Relaxed structures: SnO2

In SnO2, one Sn atom in 8 was replaced by Be, Ca or Lu. All runs used one cell of 24 atoms, in which the atoms and the lattice relaxed.

Be substituting for Sn in SnO2 (Pbcn), 1 in 8, spin-polarized, relaxed in r2SCAN:
24
Lattice="-4.4918 0.0621 5.1014 4.7155 0.0311 5.3035 -4.6239 5.879 -0.0484" pbc="T T T"
Sn -2.319 2.019 1.228
Sn -4.6 4.912 1.304
O -1.182 0.565 2.112
O -1.191 3.603 2.097
O -3.309 2.292 2.977
O -3.558 5.127 3.078
Sn -2.15 3.81 3.887
Be 0.301 1.649 4.372
O -5.475 5.181 4.499
O -5.731 2.322 4.636
O -1.103 2.262 4.79
O -0.918 5.173 4.795
O 1.074 0.862 5.549
O -3.497 0.707 5.601
O -3.229 3.623 5.609
O 1.355 3.655 5.678
Sn -4.478 5.069 6.278
Sn -2.236 2.014 6.524
O -0.999 0.62 7.381
O -1.078 3.531 7.36
O -3.28 5.371 8.047
O -3.294 2.362 8.293
Sn -2.13 3.937 9.029
Sn 0.16 0.965 9.081

Be substituting for Sn in SnO2 (Pbcn), 1 in 8, spin-polarized, relaxed in PBEsol:
24
Lattice="-4.4828 0.0625 5.1159 4.7206 0.0374 5.3313 -4.6182 5.8746 -0.0512" pbc="T T T"
Sn -2.303 1.988 1.24
Sn -4.595 4.925 1.325
O -1.254 0.499 2.126
O -1.168 3.585 2.106
O -3.313 2.313 2.978
O -3.552 5.159 3.103
Sn -2.145 3.827 3.887
Be 0.303 1.644 4.385
O -5.467 5.209 4.503
O -5.707 2.338 4.661
O -1.097 2.27 4.801
O -0.881 5.171 4.799
O -3.466 0.705 5.604
O 1.076 0.862 5.565
O -3.213 3.632 5.625
O 1.366 3.65 5.716
Sn -4.478 5.067 6.289
Sn -2.222 2.023 6.545
O -0.998 0.609 7.421
O -1.05 3.512 7.405
O -3.259 5.376 8.072
O -3.28 2.37 8.325
Sn 0.178 0.987 9.12
Sn -2.108 3.937 9.077

Be substituting for Sn in SnO2 (Pbcn), 1 in 8, spin-polarized, relaxed in r2SCAN+rVV10:
24
Lattice="-4.4759 0.0597 5.092 4.6963 0.028 5.2916 -4.6068 5.8604 -0.0501" pbc="T T T"
Sn -2.311 2.01 1.225
Sn -4.583 4.899 1.308
O -1.176 0.569 2.124
O -1.182 3.587 2.093
O -3.306 2.294 2.967
O -3.546 5.125 3.081
Sn -2.143 3.8 3.877
Be 0.292 1.618 4.347
O -5.456 5.173 4.483
O -5.707 2.32 4.629
O -1.099 2.248 4.775
O -0.921 5.159 4.789
O 1.074 0.849 5.532
O -3.48 0.698 5.585
O -3.222 3.603 5.595
O 1.349 3.643 5.668
Sn -4.463 5.047 6.262
Sn -2.226 2.001 6.507
O -1.073 3.512 7.346
O -1.001 0.606 7.368
O -3.264 5.354 8.025
O -3.287 2.345 8.271
Sn -2.13 3.92 9.01
Sn 0.158 0.96 9.062

Ca substituting for Sn in SnO2 (Pbcn), 1 in 8, spin-polarized, relaxed in r2SCAN:
24
Lattice="-4.7517 0 5.3343 4.7271 0 5.3116 -4.7394 5.8993 0.0113" pbc="T T T"
Sn -2.373 2.048 1.336
Sn -4.679 4.871 1.301
O -1.087 0.604 2.011
O -1.27 3.518 2.295
O -3.567 5.175 2.993
O -3.446 2.246 3.108
Ca -0.009 1.043 3.992
Sn -2.424 3.891 4.017
O -6.051 2.246 4.899
O -1.089 5.246 4.857
O -1.404 2.425 4.989
O -5.93 5.175 5.014
O 1.252 3.518 5.689
O -3.732 0.694 5.829
O -3.541 3.661 5.751
O 1.069 0.604 5.974
Sn -2.385 2.098 6.659
Sn -4.819 4.871 6.707
O -1.038 0.694 7.49
O -1.229 3.661 7.567
O -3.366 2.425 8.33
O -3.681 5.246 8.462
Sn -0.021 0.94 9.315
Sn -2.346 3.891 9.302

Ca substituting for Sn in SnO2 (Pbcn), 1 in 8, spin-polarized, relaxed in PBEsol:
24
Lattice="-4.8008 0 5.3709 4.7274 0 5.3048 -4.7641 5.8445 0.0331" pbc="T T T"
Sn -4.734 4.862 1.331
Sn -2.391 1.949 1.351
O -1.134 0.556 2.091
O -1.288 3.486 2.296
O -3.615 5.163 3.033
O -3.477 2.245 3.133
Ca -0.028 1.057 4.003
Sn -2.452 3.876 4.029
O -6.106 2.245 4.94
O -1.107 5.206 4.871
O -1.412 2.426 5.018
O -5.969 5.163 5.04
O 1.233 3.486 5.711
O -3.708 0.651 5.803
O -3.598 3.593 5.769
O 1.079 0.556 5.916
Sn -2.428 2.043 6.689
Sn -4.85 4.862 6.741
O -1.147 0.651 7.575
O -1.258 3.593 7.609
O -3.444 2.426 8.36
O -3.749 5.206 8.507
Sn -0.064 0.957 9.341
Sn -2.403 3.876 9.349

Ca substituting for Sn in SnO2 (Pbcn), 1 in 8, spin-polarized, relaxed in r2SCAN+rVV10:
24
Lattice="-4.7406 0 5.3271 4.7089 0 5.298 -4.7248 5.8736 0.0145" pbc="T T T"
Sn -2.366 2.03 1.335
Sn -4.669 4.852 1.3
O -1.098 0.587 2.021
O -1.264 3.5 2.293
O -3.553 5.164 2.987
O -3.442 2.244 3.102
Ca -0.012 1.043 3.984
Sn -2.417 3.877 4.01
O -1.094 5.231 4.849
O -6.031 2.244 4.896
O -1.393 2.421 4.985
O -5.92 5.164 5.011
O 1.24 3.5 5.676
O -3.54 3.636 5.737
O -3.711 0.681 5.81
O 1.075 0.587 5.947
Sn -2.382 2.079 6.648
Sn -4.804 4.852 6.698
O -1.054 0.681 7.486
O -1.225 3.636 7.559
O -3.371 2.421 8.311
O -3.671 5.231 8.447
Sn -0.028 0.944 9.297
Sn -2.347 3.877 9.286

Lu substituting for Sn in SnO2 (Pbcn), 1 in 8, spin-polarized, relaxed in r2SCAN:
24
Lattice="-4.8062 0 5.2998 4.753 0 5.2516 -4.7796 5.7797 0.0241" pbc="T T T"
Sn -2.396 1.93 1.331
Sn -4.765 4.805 1.314
O -1.132 0.574 2.149
O -1.295 3.468 2.267
O -3.671 5.127 3.029
O -3.501 2.241 3.071
Lu -0.02 1.057 3.957
Sn -2.453 3.843 3.978
O -1.112 5.15 4.829
O -6.098 2.241 4.891
O -1.407 2.335 4.918
O -5.928 5.127 4.933
O 1.255 3.468 5.647
O -3.72 0.632 5.728
O -3.562 3.541 5.711
O 1.092 0.574 5.764
Sn -2.423 1.981 6.607
Sn -4.835 4.805 6.648
O -1.127 0.632 7.485
O -1.284 3.541 7.503
O -3.439 2.335 8.295
O -3.734 5.15 8.384
Sn -0.047 0.955 9.232
Sn -2.394 3.843 9.235

Lu substituting for Sn in SnO2 (Pbcn), 1 in 8, spin-polarized, relaxed in PBEsol:
24
Lattice="-4.826 0 5.3121 4.7611 0 5.2535 -4.7935 5.7774 0.0293" pbc="T T T"
Sn -2.405 1.908 1.335
Sn -4.778 4.799 1.325
O -1.135 0.563 2.167
O -1.296 3.452 2.277
O -3.684 5.146 3.04
O -3.522 2.253 3.072
Lu -0.024 1.07 3.962
Sn -2.466 3.852 3.983
O -1.123 5.158 4.842
O -6.113 2.253 4.911
O -1.416 2.341 4.925
O -5.952 5.146 4.943
O 1.247 3.452 5.647
O -3.727 0.619 5.732
O -3.586 3.525 5.715
O 1.086 0.563 5.757
Sn -2.437 1.973 6.618
Sn -4.858 4.799 6.658
O -1.148 0.619 7.504
O -1.288 3.525 7.521
O -3.459 2.341 8.311
O -3.751 5.158 8.394
Sn -0.057 0.961 9.245
Sn -2.409 3.852 9.254

Lu substituting for Sn in SnO2 (Pbcn), 1 in 8, spin-polarized, relaxed in r2SCAN+rVV10:
24
Lattice="-4.7959 0 5.2885 4.739 0 5.2371 -4.7675 5.7602 0.0257" pbc="T T T"
Sn -2.391 1.919 1.329
Sn -4.753 4.785 1.312
O -1.134 0.564 2.15
O -1.288 3.451 2.265
O -3.66 5.119 3.02
O -3.497 2.24 3.062
Lu -0.021 1.058 3.947
Sn -2.448 3.835 3.97
O -1.115 5.139 4.819
O -6.081 2.24 4.883
O -1.4 2.333 4.909
O -5.918 5.119 4.925
O 1.246 3.451 5.629
O -3.708 0.624 5.713
O 1.092 0.564 5.744
O -3.56 3.521 5.694
Sn -2.419 1.967 6.591
Sn -4.824 4.785 6.634
O -1.13 0.624 7.47
O -1.279 3.521 7.488
O -3.439 2.333 8.274
O -3.724 5.139 8.363
Sn -0.05 0.957 9.21
Sn -2.39 3.835 9.213
